Cd3Zn2S2Se3 (R3m)

The starting structure is that of CdSe (F-43m), with 2/5 of the Cd replaced by Zn and 2/5 of the Se replaced by S in one ordered arrangement.

The geometry is from HSE06 (our DFT code, 420 eV cutoff) under symmetry constraints. Values from r2SCAN (our DFT code) and the machine-learned potential PET-MAD-S 1.6 follow a separate relaxation.

Computing times, on virtual CPUs of a shared AMD EPYC server
Method | k-points | One run
HSE06 (our DFT code) | 7×7×7 | 78 s on 16 CPUs
r2SCAN (our DFT code) | 7×7×7 | 1.7 min on 2 CPUs
r2SCAN+D3(BJ) (our DFT code) | 7×7×7 | 1.9 min on 2 CPUs
HSEsol (our DFT code) | 4×4×4 | 2.3 min on 2 CPUs
PET-MAD-S 1.6 | n/a | under 1 s on 1 CPU
One run is the wall time to compute the 10-atom cell from scratch, at fixed geometry with those k-points, plus any analysis of its bands, orbitals and charges, which differs between methods. Semilocal runs correct the energies, forces and stresses of HSEsol (our DFT code) for a coarse k-mesh, and a single run's time leaves them out.

The formation energy's elemental references include the S8 molecule.

The crystal is trigonal (R3m). Its primitive cell in extended XYZ format, in Å:
10
Lattice="-2.0664 3.5791 0 2.0664 3.5791 0 -2.0664 -1.193 -17.042" pbc="T T T"
S 0 4.772 -1.007
S 0 2.386 -4.002
Zn 0 4.772 -3.346
Zn -2.066 1.193 -13.747
Se -2.066 3.579 -7.603
Se -2.066 1.193 -11.289
Se 0 2.386 -14.523
Cd -2.066 3.579 -0.134
Cd 0 2.386 -6.54
Cd -2.066 3.579 -10.238

Band gap (eV): HSE06 gives 1.59, r2SCAN gives 1.10
Formation energy (eV/atom): HSE06 gives −0.794, r2SCAN gives −0.797, PET-MAD-S 1.6 gives −0.810
Volume per atom (Å³): HSE06 gives 25.21, r2SCAN gives 24.94, PET-MAD-S 1.6 gives 24.92
Bulk modulus (GPa): PET-MAD-S 1.6 gives 56
Harmonic-mean electron mass (m_e): r2SCAN gives 0.127
Harmonic-mean hole mass (m_e): r2SCAN gives 0.36

In HSE06 the gap is direct. PBEsol in our DFT code disagrees on the band gap, giving 0.55 eV. optPBE-vdW typically makes a semiconductor's gap 1.0 eV too narrow. OptPBE-vdW in the program VASP disagrees on the band gap, giving 0.59 eV.

At 0 K, PBEsol in our DFT code finds no imaginary vibration at the zone centre.